Tetragonal NiCd8 from first principles

This crystal was derived from NiAu8 (I4/mmm) by replacing Au by Cd.

The geometry is from PBEsol (VASP, 520 eV cutoff) under symmetry constraints. Values from the machine-learned potential MACE-MPA-0 and r2SCAN (VASP) follow a separate relaxation.

Computing times, on virtual CPUs of a shared Intel Xeon server
Method | k-points | One run
PBEsol (VASP) | 9×9×9 | 2.8 min on 4 CPUs
r2SCAN (VASP) | 9×9×9 | 3.6 min on 16 CPUs
MACE-MPA-0 | n/a | under 1 s on 1 CPU
One run is the wall time to compute the 9-atom cell from scratch, at fixed geometry with those k-points, plus any analysis of its bands, orbitals and charges, which differs between methods.

The properties listed below are for a state with no moment on Ni. The density of states is a broadened average over interpolated bands, and can be 20% or more from the value at the Fermi level itself.

Property | PBEsol | MACE-MPA-0 | r2SCAN
Formation energy (eV/atom) | 0.062 | 0.050 | n/a
Volume per atom (Å³) | 19.15 | 20.37 | 19.77
Bulk modulus (GPa) | n/a | 54 | n/a
Density of states at E_F (states/eV per atom) | 0.40 | n/a | 0.39

It has no band gap in PBEsol, and the states at the Fermi level are mainly Ni d, Cd s and Cd p.

At 0 K, MACE-MPA-0 finds no imaginary vibration in a supercell of 72 atoms. In PBEsol it is unstable against its elements.

Tetragonal, I4/mmm (No. 139), with a = 9.049 Å, c = 4.211 Å
Ni 2a (0, 0, 0)
Cd 8h (0.341, 0.341, 0), 8i (0, 0.325, 0)